Relaxed structures: BiNbTe4

Hydrostatic pressure was applied to BiNbTe4. The atoms and the lattice relaxed at each pressure.

BiNbTe4 (P21/m), unstable to distortion according to a learned potential, relaxed in PBE+D3(BJ) (GPAW):
{"group": "P2_1/m", "cell": {"a": 6.671, "b": 3.642, "c": 13.946, "beta": 91.32}, "sites": [["Bi", "2e", 0.2247, 0.25, 0.0453], ["Nb", "2e", 0.3162, 0.75, 0.5073], ["Te", "2e", 0.066, 0.25, 0.4011], ["Te", "2e", 0.0708, 0.75, 0.2005], ["Te", "2e", 0.3696, 0.75, 0.8682], ["Te", "2e", 0.4324, 0.25, 0.6473]]}

BiNbTe4 (P21/m), unstable to distortion according to a learned potential, relaxed in rev-vdW-DF2 (CP2K):
{"group": "P2_1/m", "cell": {"a": 6.838, "b": 3.805, "c": 14.462, "beta": 90.21}, "sites": [["Bi", "2e", 0.2277, 0.25, 0.0495], ["Nb", "2e", 0.3125, 0.75, 0.5068], ["Te", "2e", 0.0735, 0.75, 0.1948], ["Te", "2e", 0.0752, 0.25, 0.4031], ["Te", "2e", 0.3719, 0.75, 0.8713], ["Te", "2e", 0.4215, 0.25, 0.64]]}

BiNbTe4 (P21/m), at 1 GPa, relaxed in r2SCAN+D3(BJ) (VASP):
{"group": "P2_1/m", "cell": {"a": 6.73, "b": 3.707, "c": 14.041, "beta": 90.29}, "sites": [["Bi", "2e", 0.2268, 0.75, 0.9519], ["Nb", "2e", 0.3138, 0.25, 0.4931], ["Te", "2e", 0.0729, 0.25, 0.8035], ["Te", "2e", 0.074, 0.75, 0.5979], ["Te", "2e", 0.3781, 0.25, 0.1289], ["Te", "2e", 0.4209, 0.75, 0.3565]]}

BiNbTe4 (P21/m), at 1 GPa, relaxed in PBE+D3(BJ) (GPAW):
{"group": "P2_1/m", "cell": {"a": 6.626, "b": 3.618, "c": 13.827, "beta": 91.91}, "sites": [["Bi", "2e", 0.2243, 0.25, 0.0441], ["Nb", "2e", 0.3169, 0.75, 0.5076], ["Te", "2e", 0.0638, 0.25, 0.4002], ["Te", "2e", 0.0718, 0.75, 0.2013], ["Te", "2e", 0.3671, 0.75, 0.8667], ["Te", "2e", 0.4364, 0.25, 0.6492]]}

BiNbTe4 (P21/m), at 1 GPa, relaxed in rev-vdW-DF2 (CP2K):
{"group": "P2_1/m", "cell": {"a": 6.787, "b": 3.777, "c": 14.247, "beta": 90.81}, "sites": [["Bi", "2e", 0.2266, 0.25, 0.0469], ["Nb", "2e", 0.3137, 0.75, 0.5072], ["Te", "2e", 0.0727, 0.25, 0.4017], ["Te", "2e", 0.0731, 0.75, 0.1958], ["Te", "2e", 0.3708, 0.75, 0.8697], ["Te", "2e", 0.4253, 0.25, 0.6429]]}

BiNbTe4 (P21/m), at 2 GPa, relaxed in r2SCAN+D3(BJ) (VASP):
{"group": "P2_1/m", "cell": {"a": 6.686, "b": 3.683, "c": 13.889, "beta": 90.05}, "sites": [["Bi", "2e", 0.2256, 0.25, 0.0461], ["Nb", "2e", 0.3144, 0.75, 0.5072], ["Te", "2e", 0.072, 0.75, 0.1973], ["Te", "2e", 0.0725, 0.25, 0.4009], ["Te", "2e", 0.3779, 0.75, 0.8699], ["Te", "2e", 0.4234, 0.25, 0.6457]]}

BiNbTe4 (P21/m), at 2 GPa, relaxed in PBE+D3(BJ) (GPAW):
{"group": "P2_1/m", "cell": {"a": 6.584, "b": 3.598, "c": 13.722, "beta": 92.46}, "sites": [["Bi", "2e", 0.2243, 0.25, 0.0431], ["Nb", "2e", 0.3176, 0.75, 0.508], ["Te", "2e", 0.0617, 0.25, 0.3994], ["Te", "2e", 0.073, 0.75, 0.2019], ["Te", "2e", 0.3644, 0.75, 0.8654], ["Te", "2e", 0.44, 0.25, 0.651]]}

BiNbTe4 (P21/m), at 2 GPa, relaxed in rev-vdW-DF2 (CP2K):
{"group": "P2_1/m", "cell": {"a": 6.739, "b": 3.75, "c": 14.098, "beta": 91.63}, "sites": [["Bi", "2e", 0.2262, 0.25, 0.0455], ["Nb", "2e", 0.3149, 0.75, 0.5077], ["Te", "2e", 0.0694, 0.25, 0.4008], ["Te", "2e", 0.0752, 0.75, 0.1972], ["Te", "2e", 0.3674, 0.75, 0.8684], ["Te", "2e", 0.4305, 0.25, 0.6453]]}

BiNbTe4 (P21/m), at 3 GPa, relaxed in r2SCAN+D3(BJ) (VASP):
{"group": "P2_1/m", "cell": {"a": 6.645, "b": 3.66, "c": 13.775, "beta": 90.39}, "sites": [["Bi", "2e", 0.2248, 0.25, 0.0446], ["Nb", "2e", 0.315, 0.75, 0.5074], ["Te", "2e", 0.071, 0.25, 0.3999], ["Te", "2e", 0.0718, 0.75, 0.1981], ["Te", "2e", 0.377, 0.75, 0.8689], ["Te", "2e", 0.4257, 0.25, 0.6474]]}

BiNbTe4 (P21/m), at 3 GPa, relaxed in PBE+D3(BJ) (GPAW):
{"group": "P2_1/m", "cell": {"a": 6.548, "b": 3.58, "c": 13.63, "beta": 93.0}, "sites": [["Bi", "2e", 0.2244, 0.25, 0.0422], ["Nb", "2e", 0.3182, 0.75, 0.5083], ["Te", "2e", 0.0597, 0.25, 0.3988], ["Te", "2e", 0.0742, 0.75, 0.2022], ["Te", "2e", 0.3617, 0.75, 0.8643], ["Te", "2e", 0.4435, 0.25, 0.6526]]}

BiNbTe4 (P21/m), at 3 GPa, relaxed in rev-vdW-DF2 (CP2K):
{"group": "P2_1/m", "cell": {"a": 6.696, "b": 3.726, "c": 13.981, "beta": 92.33}, "sites": [["Bi", "2e", 0.2261, 0.25, 0.0442], ["Nb", "2e", 0.316, 0.75, 0.508], ["Te", "2e", 0.0665, 0.25, 0.4001], ["Te", "2e", 0.0773, 0.75, 0.1983], ["Te", "2e", 0.3642, 0.75, 0.8672], ["Te", "2e", 0.4348, 0.25, 0.6474]]}
